Tetragonal Mg2AuAlTe4 from first principles

This crystal was derived from Mg2AgAlTe4 (I-42m) by replacing Ag by Au.

r2SCAN: meta-GGA DFT (our DFT code), gave the structure
HSE06: hybrid DFT (VASP), at the r2SCAN geometry
PBEsol: plane-wave DFT (our DFT code), relaxed for itself
PET-OMAD-S: machine-learned potential, relaxed for itself

Computing times, on virtual CPUs of a shared Intel Xeon server
Method | k-points | One run
r2SCAN (our DFT code) | 5×5×5 | 92 s on 1 CPU
PBEsol (our DFT code) | 5×5×5 | 60 s on 1 CPU
r2SCAN+D3(BJ) (GPAW) | 5×5×5 | not given
TASK (VASP) | 5×5×5 | not given
HSE06 (VASP) | 3×3×3 | not given
DD-PBE0 (VASP) | 3×3×3 | not given
PET-OMAD-S | n/a | under 1 s on 1 CPU
One run is the wall time to compute the 8-atom cell from scratch, at fixed geometry with those k-points, plus any analysis of its bands, orbitals and charges, which differs between methods. One run of DD-PBE0 (VASP) leaves out the run for its permittivity.

Spin-orbit coupling is left out of the properties listed below, though the crystal holds Te.

Tetragonal, I-42m (No. 121), with a = 6.370 Å, c = 12.550 Å
Mg 4d (0, 1/2, 1/4)
Al 2b (0, 0, 1/2)
Au 2a (0, 0, 0)
Te 8i (0.260, 0.260, 0.1195)

Mg has 4 Te at 2.79 Å; Al has 4 Te at 2.63 Å.

Property | Method and value
Band gap (eV) | r2SCAN gives 1.66, HSE06 gives 2.04, PBEsol gives 1.15
Formation energy (eV/atom) | r2SCAN gives −0.693, PBEsol gives −0.517, PET-OMAD-S gives −0.506
Volume per atom (Å³) | r2SCAN gives 31.83, PBEsol gives 31.31, PET-OMAD-S gives 31.32
Mean static permittivity | r2SCAN gives 9.8
Bulk modulus (GPa) | PBEsol gives 45, PET-OMAD-S gives 43
Harmonic-mean electron mass (m_e) | r2SCAN gives 0.151, PBEsol gives 0.114
Harmonic-mean hole mass (m_e) | r2SCAN gives 0.44, PBEsol gives 0.32

In r2SCAN the gap is direct; the valence edge is mainly Te p. TASK in the program VASP disagrees on the harmonic-mean hole mass, giving 0.63 m_e. Local-orbital optB88-vdW in the program CP2K has no result, as it failed a test of convergence.

At 0 K, r2SCAN finds no imaginary vibration at the zone centre.